Crystal record: MoNi3Ge2Si2 (Pm)

MoNi3Ge2Si2 was built from RuNi3Ge2Si2 (Pm; itself made from NiGe by substitution) by replacing Ru by Mo.

Method
Structure relaxed by PBE in the program VASP. Relaxed separately: the machine-learned potential PET-OMat-S.

Computing times, on virtual CPUs of a shared server
Method | k-points | One run
PBE (VASP) | 7×13×7 | 2.3 min on 6 CPUs
TPSS (VASP) | 7×13×7 | 6.1 min on 8 CPUs
PET-OMat-S | n/a | under 1 s on 1 CPU
One run is the wall time to compute the 8-atom cell from scratch, at fixed geometry with those k-points, plus any analysis of its bands, orbitals and charges, which differs between methods.

The density of states is a broadened average over interpolated bands, and can be 20% or more from the value at the Fermi level itself. The properties listed below are for a state with no moment on Ni.

Structure
data_MoNi3Ge2Si2
_symmetry_space_group_name_H-M 'Pm'
_symmetry_Int_Tables_number 6
_cell_length_a 5.609
_cell_length_b 3.156
_cell_length_c 6.234
_cell_angle_alpha 90
_cell_angle_beta 90.67
_cell_angle_gamma 90
loop_
_atom_site_label
_atom_site_fract_x
_atom_site_fract_y
_atom_site_fract_z
Si1 0.3084 0.5 0.0882
Si2 0.8138 0.5 0.4245
Ni1 0.511 0 0.3043
Ni2 0.5041 0.5 0.6836
Ni3 0.0027 0 0.1924
Ge1 0.6689 0 0.9429
Ge2 0.1971 0 0.5525
Mo1 0.9939 0.5 0.8116

Stability
At 0 K, PET-OMat-S finds a vibration that is very soft or unstable.

Properties
Property | PBE | PET-OMat-S
Formation energy (eV/atom) | −0.236 | −0.219
Volume per atom (Å³) | 13.79 | 13.76
Bulk modulus (GPa) | n/a | 153
Density of states at E_F (states/eV per atom) | 0.52 | n/a

It has no band gap in PBE, and the states at the Fermi level are mainly Ni d and Mo d.